Relaxed structures: CoSn2

Biaxial strain was applied to CoSn2 in the (100) plane. Positive strain is tensile. The atoms and the rest of the lattice relaxed, so that the only stress is the imposed one.

CoSn2 (I4/mcm), relaxed in vdW-DF2 (VASP):
{"group": "I4/mcm", "cell": {"a": 6.616, "c": 5.731}, "sites": [["Co", "4a", 0, 0, 0.25], ["Sn", "8h", 0.1672, 0.3328, 0.5]]}

CoSn2 (I4/mcm), -0.8% biaxial strain in the (100) plane, relaxed in r2SCAN (VASP):
{"group": "Ibam", "cell": {"a": 6.264, "b": 6.341, "c": 5.388}, "sites": [["Co", "4a", 0, 0, 0.25], ["Sn", "8j", 0.1668, 0.3334, 0]]}

CoSn2 (I4/mcm), -0.8% biaxial strain in the (100) plane, relaxed in PBEsol (VASP):
{"group": "Ibam", "cell": {"a": 6.228, "b": 6.306, "c": 5.357}, "sites": [["Co", "4a", 0, 0, 0.25], ["Sn", "8j", 0.1662, 0.3339, 0]]}

CoSn2 (I4/mcm), -0.8% biaxial strain in the (100) plane, relaxed in vdW-DF2 (VASP):
{"group": "Ibam", "cell": {"a": 6.563, "b": 6.644, "c": 5.685}, "sites": [["Co", "4a", 0, 0, 0.25], ["Sn", "8j", 0.1671, 0.3334, 0]]}

CoSn2 (I4/mcm), +0.8% biaxial strain in the (100) plane, relaxed in r2SCAN (VASP):
{"group": "Ibam", "cell": {"a": 6.288, "b": 6.365, "c": 5.475}, "sites": [["Co", "4a", 0, 0, 0.25], ["Sn", "8j", 0.1674, 0.3329, 0.5]]}

CoSn2 (I4/mcm), +0.8% biaxial strain in the (100) plane, relaxed in PBEsol (VASP):
{"group": "Ibam", "cell": {"a": 6.25, "b": 6.328, "c": 5.444}, "sites": [["Co", "4a", 0, 0, 0.25], ["Sn", "8j", 0.1668, 0.3334, 0.5]]}

CoSn2 (I4/mcm), +0.8% biaxial strain in the (100) plane, relaxed in vdW-DF2 (VASP):
{"group": "Ibam", "cell": {"a": 6.587, "b": 6.669, "c": 5.777}, "sites": [["Co", "4a", 0, 0, 0.25], ["Sn", "8j", 0.1682, 0.3329, 0.5]]}

CoSn2 (I4/mcm), +1.6% biaxial strain in the (100) plane, relaxed in r2SCAN (VASP):
{"group": "Ibam", "cell": {"a": 6.262, "b": 6.415, "c": 5.519}, "sites": [["Co", "4a", 0, 0, 0.25], ["Sn", "8j", 0.1679, 0.3329, 0.5]]}

CoSn2 (I4/mcm), +1.6% biaxial strain in the (100) plane, relaxed in PBEsol (VASP):
{"group": "Ibam", "cell": {"a": 6.222, "b": 6.378, "c": 5.487}, "sites": [["Co", "4a", 0, 0, 0.25], ["Sn", "8j", 0.1671, 0.3332, 0.5]]}

CoSn2 (I4/mcm), +1.6% biaxial strain in the (100) plane, relaxed in vdW-DF2 (VASP):
{"group": "Ibam", "cell": {"a": 6.557, "b": 6.722, "c": 5.823}, "sites": [["Co", "4a", 0, 0, 0.25], ["Sn", "8j", 0.1693, 0.3331, 0.5]]}

CoSn2 (I4/mcm), +1.6% biaxial strain in the (100) plane, other dimensions held, relaxed in r2SCAN (VASP):
{"group": "Ibam", "cell": {"a": 6.314, "b": 6.415, "c": 5.519}, "sites": [["Co", "4a", 0, 0, 0.25], ["Sn", "8j", 0.1678, 0.3328, 0.5]]}

CoSn2 (I4/mcm), +1.6% biaxial strain in the (100) plane, other dimensions held, relaxed in PBEsol (VASP):
{"group": "Ibam", "cell": {"a": 6.278, "b": 6.378, "c": 5.487}, "sites": [["Co", "4a", 0, 0, 0.25], ["Sn", "8j", 0.1671, 0.3332, 0.5]]}

CoSn2 (I4/mcm), +1.6% biaxial strain in the (100) plane, other dimensions held, relaxed in vdW-DF2 (VASP):
{"group": "Ibam", "cell": {"a": 6.616, "b": 6.722, "c": 5.823}, "sites": [["Co", "4a", 0, 0, 0.25], ["Sn", "8j", 0.169, 0.3327, 0.5]]}
